Relaxed structures: VNiGe

Films of VNiGe with (001) faces were cut to different thicknesses. Each has the bulk's composition, and bare surfaces. The in-plane lattice was held at the bulk's, and all atoms relaxed.

The (001) surface of VNiGe (Pnma), 3.5 Å film, relaxed in r2SCAN:
6
Lattice="6.116 0 0 0 3.5423 0 0 0 15.3758" pbc="T T F"
Ge 4.323 2.657 6.454
V 0.201 0.886 6.921
Ni 2.191 2.657 7.519
Ni 3.925 0.886 7.857
V 5.915 2.657 8.455
Ge 1.793 0.886 8.922

The (001) surface of VNiGe (Pnma), 3.5 Å film, relaxed in PBEsol:
6
Lattice="5.9965 0 0 0 3.6077 0 0 0 15.3758" pbc="T T F"
Ge 4.245 2.706 6.44
V 0.211 0.902 6.932
Ni 2.142 2.706 7.551
Ni 3.854 0.902 7.825
V 5.785 2.706 8.444
Ge 1.751 0.902 8.936

The (001) surface of VNiGe (Pnma), 7.0 Å film, relaxed in r2SCAN:
12
Lattice="6.116 0 0 0 3.5423 0 0 0 18.8769" pbc="T T F"
Ge 4.371 2.657 6.439
V 0.146 0.886 6.793
Ni 2.196 2.657 7.34
Ni 3.972 0.886 7.984
V 5.93 2.657 8.607
Ge 1.732 0.886 8.724
Ge 4.79 0.886 10.153
V 2.872 2.657 10.27
Ni 0.915 0.886 10.893
Ni 5.254 2.657 11.537
V 3.204 0.886 12.084
Ge 1.313 2.657 12.438

The (001) surface of VNiGe (Pnma), 7.0 Å film, relaxed in PBEsol:
12
Lattice="5.9965 0 0 0 3.6077 0 0 0 18.8769" pbc="T T F"
Ge 4.305 2.706 6.459
V 0.156 0.902 6.817
Ni 2.135 2.706 7.379
Ni 3.899 0.902 7.957
V 5.807 2.706 8.644
Ge 1.687 0.902 8.751
Ge 4.685 0.902 10.126
V 2.809 2.706 10.233
Ni 0.901 0.902 10.92
Ni 5.134 2.706 11.498
V 3.154 0.902 12.06
Ge 1.307 2.706 12.418

The (001) surface of VNiGe (Pnma), 10.5 Å film, relaxed in r2SCAN:
18
Lattice="6.116 0 0 0 3.5423 0 0 0 22.378" pbc="T T F"
Ge 4.301 2.657 6.431
V 0.06 0.886 6.762
Ni 2.12 2.657 7.287
Ni 3.905 0.886 7.997
V 5.837 2.657 8.597
Ge 1.653 0.886 8.659
V 2.886 2.657 10.085
Ge 4.719 0.886 10.176
Ni 0.885 0.886 10.813
Ni 5.231 2.657 11.565
Ge 1.396 2.657 12.202
V 3.23 0.886 12.293
Ge 4.463 2.657 13.719
V 0.279 0.886 13.781
Ni 2.211 2.657 14.381
Ni 3.996 0.886 15.091
V 6.056 2.657 15.616
Ge 1.815 0.886 15.947

The (001) surface of VNiGe (Pnma), 10.5 Å film, relaxed in PBEsol:
18
Lattice="5.9965 0 0 0 3.6077 0 0 0 22.378" pbc="T T F"
Ge 4.221 2.706 6.475
V 0.055 0.902 6.802
Ni 2.053 2.706 7.34
Ni 3.832 0.902 8.008
Ge 1.596 0.902 8.692
V 5.712 2.706 8.659
V 2.822 2.706 10.038
Ge 4.597 0.902 10.199
Ni 0.87 0.902 10.847
Ni 5.126 2.706 11.531
Ge 1.4 2.706 12.179
V 3.174 0.902 12.34
V 0.284 0.902 13.719
Ge 4.4 2.706 13.686
Ni 2.164 2.706 14.37
Ni 3.943 0.902 15.037
V 5.942 2.706 15.576
Ge 1.775 0.902 15.903

The (001) surface of VNiGe (Pnma), 14.0 Å film, relaxed in r2SCAN:
24
Lattice="6.116 0 0 0 3.5423 0 0 0 25.8791" pbc="T T F"
Ge 4.34 2.657 6.401
V 0.099 0.886 6.74
Ni 2.164 2.657 7.266
Ni 3.944 0.886 7.971
Ge 1.692 0.886 8.633
V 5.87 2.657 8.566
V 2.933 2.657 10.055
Ge 4.761 0.886 10.158
Ni 0.92 0.886 10.78
Ni 5.26 2.657 11.566
Ge 1.435 2.657 12.146
V 3.279 0.886 12.271
V 0.221 0.886 13.608
Ge 4.493 2.657 13.733
Ni 2.202 2.657 14.313
Ni 3.978 0.886 15.1
Ge 1.703 0.886 15.721
V 5.991 2.657 15.824
Ge 4.75 0.886 17.246
V 2.812 2.657 17.313
Ni 0.886 0.886 17.909
Ni 5.222 2.657 18.613
V 3.157 0.886 19.139
Ge 1.282 2.657 19.478

The (001) surface of VNiGe (Pnma), 14.0 Å film, relaxed in PBEsol:
24
Lattice="5.9965 0 0 0 3.6077 0 0 0 25.8791" pbc="T T F"
Ge 4.265 2.706 6.471
V 0.096 0.902 6.798
Ni 2.098 2.706 7.333
Ni 3.88 0.902 8.01
Ge 1.639 0.902 8.68
V 5.751 2.706 8.657
V 2.874 2.706 10.009
Ge 4.634 0.902 10.214
Ni 0.905 0.902 10.829
Ni 5.156 2.706 11.569
Ge 1.455 2.706 12.126
V 3.225 0.902 12.352
V 0.227 0.902 13.527
Ge 4.453 2.706 13.753
Ni 2.158 2.706 14.31
Ni 3.903 0.902 15.05
Ge 1.636 0.902 15.665
V 5.872 2.706 15.87
Ge 4.637 0.902 17.199
V 2.753 2.706 17.222
Ni 0.882 0.902 17.87
Ni 5.096 2.706 18.546
V 3.095 0.902 19.082
Ge 1.267 2.706 19.408
